Relaxed structures: Fe3CoNi3

In Fe3CoNi3, every Ni atom was replaced by Mn, Pd or Pt. Each began in the structure of Fe3CoNi3, and the atoms and the lattice relaxed within its symmetry.

Fe3CoPd3 (Cm), held on the lattice of Fe3CoNi3, spin-polarized, relaxed in PBEsol (VASP):
{"group": "Cm", "cell": {"a": 7.875, "b": 3.485, "c": 5.529, "beta": 97.64}, "sites": [["Co", "2a", 0.001, 0, 0.9865], ["Fe", "2a", 0.0723, 0.5, 0.7146], ["Fe", "2a", 0.14, 0, 0.4328], ["Fe", "2a", 0.3601, 0.5, 0.5781], ["Pd", "2a", 0.2103, 0.5, 0.1446], ["Pd", "2a", 0.2872, 0, 0.8456], ["Pd", "2a", 0.4291, 0, 0.2977]]}
